Relaxed structures: Lu3In5

In Lu3In5, a fraction x of the Lu atoms was replaced by Hf. Every composition used one cell of 8 atoms with 3 of these sites, and the atoms and the lattice relaxed.

Lu3In5 (Cmmm), relaxed in HSE12+SOC:
{"group": "Cmmm", "cell": {"a": 9.134, "b": 9.217, "c": 4.673}, "sites": [["In", "2b", 0, 0.5, 0], ["In", "4e", 0.25, 0.25, 0], ["In", "4h", 0.2327, 0, 0.5], ["Lu", "2a", 0, 0, 0], ["Lu", "4j", 0, 0.2734, 0.5]]}

Lu2HfIn5 (Cmmm), relaxed in PBEsol:
{"group": "Cmmm", "cell": {"a": 8.971, "b": 9.024, "c": 4.48}, "sites": [["Hf", "2a", 0, 0, 0], ["In", "2b", 0, 0.5, 0], ["In", "4e", 0.25, 0.25, 0], ["In", "4j", 0, 0.2328, 0.5], ["Lu", "4h", 0.2366, 0.5, 0.5]]}

Lu2HfIn5 (Cmmm), relaxed in HSE06:
{"group": "Cmmm", "cell": {"a": 9.081, "b": 9.141, "c": 4.564}, "sites": [["Hf", "2a", 0, 0, 0], ["In", "2b", 0, 0.5, 0], ["In", "4e", 0.25, 0.25, 0], ["In", "4j", 0, 0.2312, 0.5], ["Lu", "4h", 0.235, 0.5, 0.5]]}

Lu2HfIn5 (Cmmm), relaxed in HSE12+SOC:
{"group": "Cmmm", "cell": {"a": 9.067, "b": 9.123, "c": 4.555}, "sites": [["Hf", "2a", 0, 0, 0], ["In", "2b", 0, 0.5, 0], ["In", "4e", 0.25, 0.25, 0], ["In", "4j", 0, 0.2313, 0.5], ["Lu", "4h", 0.2348, 0.5, 0.5]]}

LuHf2In5 (Cmmm), relaxed in PBEsol:
{"group": "Cmmm", "cell": {"a": 8.896, "b": 8.995, "c": 4.378}, "sites": [["Hf", "4h", 0.2331, 0.5, 0.5], ["In", "2b", 0, 0.5, 0], ["In", "4e", 0.25, 0.25, 0], ["In", "4j", 0, 0.2365, 0.5], ["Lu", "2a", 0, 0, 0]]}

LuHf2In5 (Cmmm), relaxed in HSE06:
{"group": "Cmmm", "cell": {"a": 8.984, "b": 9.097, "c": 4.442}, "sites": [["Hf", "4h", 0.2317, 0.5, 0.5], ["In", "2b", 0, 0.5, 0], ["In", "4e", 0.25, 0.25, 0], ["In", "4j", 0, 0.2359, 0.5], ["Lu", "2a", 0, 0, 0]]}

LuHf2In5 (Cmmm), relaxed in HSE12+SOC:
{"group": "Cmmm", "cell": {"a": 8.973, "b": 9.075, "c": 4.433}, "sites": [["Hf", "4h", 0.2315, 0.5, 0.5], ["In", "2b", 0, 0.5, 0], ["In", "4e", 0.25, 0.25, 0], ["In", "4j", 0, 0.2359, 0.5], ["Lu", "2a", 0, 0, 0]]}

Hf3In5 (Cmmm), relaxed in PBEsol:
{"group": "Cmmm", "cell": {"a": 8.745, "b": 9.095, "c": 4.261}, "sites": [["Hf", "2a", 0, 0, 0], ["Hf", "4h", 0.2425, 0.5, 0.5], ["In", "2b", 0, 0.5, 0], ["In", "4e", 0.25, 0.25, 0], ["In", "4j", 0, 0.2372, 0.5]]}

Hf3In5 (Cmmm), relaxed in HSE06:
{"group": "Cmmm", "cell": {"a": 8.818, "b": 9.21, "c": 4.3}, "sites": [["Hf", "2a", 0, 0, 0], ["Hf", "4h", 0.2419, 0.5, 0.5], ["In", "2b", 0, 0.5, 0], ["In", "4e", 0.25, 0.25, 0], ["In", "4j", 0, 0.2363, 0.5]]}

Hf3In5 (Cmmm), relaxed in HSE12+SOC:
{"group": "Cmmm", "cell": {"a": 8.801, "b": 9.195, "c": 4.29}, "sites": [["Hf", "2a", 0, 0, 0], ["Hf", "4h", 0.2414, 0.5, 0.5], ["In", "2b", 0, 0.5, 0], ["In", "4e", 0.25, 0.25, 0], ["In", "4j", 0, 0.2361, 0.5]]}
